Relaxed structures: HfSnSSe3

One point defect at a time was put into HfSnSSe3: Se vacancy (site 3 of 3); Se-on-Sn antisite. The perfect cell has 24 atoms. Its lattice was held, and the atoms relaxed.

HfSnSSe3 (P3m1), relaxed in r2SCAN+D3(BJ) (VASP):
{"group": "P3m1", "cell": {"a": 3.744, "c": 12.273}, "sites": [["Hf", "1c", "2/3", "1/3", 0.5032], ["S", "1b", "1/3", "2/3", 0.8753], ["Se", "1a", 0, 0, 0.1226], ["Se", "1a", 0, 0, 0.6296], ["Se", "1b", "1/3", "2/3", 0.3764], ["Sn", "1c", "2/3", "1/3", 0.9929]]}

A neutral Se vacancy (site 3 of 3) in HfSnSSe3 (P3m1), 24-atom cell, spin-polarized, relaxed in r2SCAN+D3(BJ) (VASP):
{"group": "P3m1", "cell": {"a": 7.487, "c": 12.273}, "sites": [["Hf", "1b", "1/3", "2/3", 0.5048], ["Hf", "3d", 0.3418, 0.1709, 0.5003], ["S", "1c", "2/3", "1/3", 0.8757], ["S", "3d", 0.1654, 0.3307, 0.8744], ["Se", "1a", 0, 0, 0.1233], ["Se", "1c", "2/3", "1/3", 0.3722], ["Se", "3d", 0.001, 0.5005, 0.1226], ["Se", "3d", 0.1654, 0.3307, 0.3787], ["Se", "3d", 0.5017, 0.0035, 0.6304], ["Sn", "1b", "1/3", "2/3", 0.9912], ["Sn", "3d", 0.3331, 0.1665, 0.9932]]}

A neutral Se vacancy (site 3 of 3) in HfSnSSe3 (P3m1), 24-atom cell, spin-polarized, relaxed in PBE+D3(BJ) (VASP):
{"group": "P3m1", "cell": {"a": 7.467, "c": 11.997}, "sites": [["Hf", "1b", "1/3", "2/3", 0.5041], ["Hf", "3d", 0.3413, 0.1707, 0.5008], ["S", "1c", "2/3", "1/3", 0.8716], ["S", "3d", 0.1647, 0.3293, 0.8697], ["Se", "1a", 0, 0, 0.129], ["Se", "1c", "2/3", "1/3", 0.3682], ["Se", "3d", 0.0017, 0.5009, 0.1279], ["Se", "3d", 0.1651, 0.3303, 0.3737], ["Se", "3d", 0.5015, 0.0031, 0.6352], ["Sn", "1b", "1/3", "2/3", 0.9901], ["Sn", "3d", 0.333, 0.1665, 0.9936]]}

A neutral Se-on-Sn antisite in HfSnSSe3 (P3m1), 24-atom cell, relaxed in r2SCAN+D3(BJ) (VASP):
{"group": "P3m1", "cell": {"a": 7.487, "c": 12.273}, "sites": [["Hf", "1a", 0, 0, 0.5036], ["Hf", "3d", 0.5001, 0.0002, 0.5031], ["S", "1b", "1/3", "2/3", 0.8769], ["S", "3d", 0.3342, 0.1671, 0.8757], ["Se", "1a", 0, 0, 0.0026], ["Se", "1b", "1/3", "2/3", 0.3752], ["Se", "1c", "2/3", "1/3", 0.1227], ["Se", "1c", "2/3", "1/3", 0.6294], ["Se", "3d", 0.1646, 0.3293, 0.1224], ["Se", "3d", 0.1669, 0.3339, 0.6295], ["Se", "3d", 0.3331, 0.1666, 0.3765], ["Sn", "3d", 0.5025, 0.0051, 0.9895]]}

A neutral Se-on-Sn antisite in HfSnSSe3 (P3m1), 24-atom cell, relaxed in PBE+D3(BJ) (VASP):
{"group": "P3m1", "cell": {"a": 7.467, "c": 11.997}, "sites": [["Hf", "1a", 0, 0, 0.5036], ["Hf", "3d", 0.5001, 0.0003, 0.503], ["S", "1b", "1/3", "2/3", 0.8718], ["S", "3d", 0.3319, 0.166, 0.8714], ["Se", "1a", 0, 0, 0.0018], ["Se", "1b", "1/3", "2/3", 0.3699], ["Se", "1c", "2/3", "1/3", 0.1273], ["Se", "1c", "2/3", "1/3", 0.6344], ["Se", "3d", 0.1645, 0.3289, 0.1272], ["Se", "3d", 0.167, 0.334, 0.6342], ["Se", "3d", 0.3331, 0.1665, 0.3717], ["Sn", "3d", 0.5021, 0.0043, 0.9895]]}
